Relaxed structures: PbGe

The crystal structure of PbGe at 4.5 GPa was changed from NiAs type to wurtzite or zinc blende. The composition was held, and the atoms and the lattice relaxed at 4.5 GPa within each structure's symmetry.

PbGe (P63mc), at 4.5 GPa, relaxed in PBE (GPAW):
{"group": "P6_3mc", "cell": {"a": 4.381, "c": 7.211}, "sites": [["Ge", "2b", "1/3", "2/3", 0.3752], ["Pb", "2b", "1/3", "2/3", 0.0008]]}

PbGe (F-43m), at 4.5 GPa, relaxed in PBE (GPAW):
{"group": "F-43m", "cell": {"a": 6.222}, "sites": [["Ge", "4b", 0, 0, 0.5], ["Pb", "4d", 0.25, 0.25, 0.75]]}
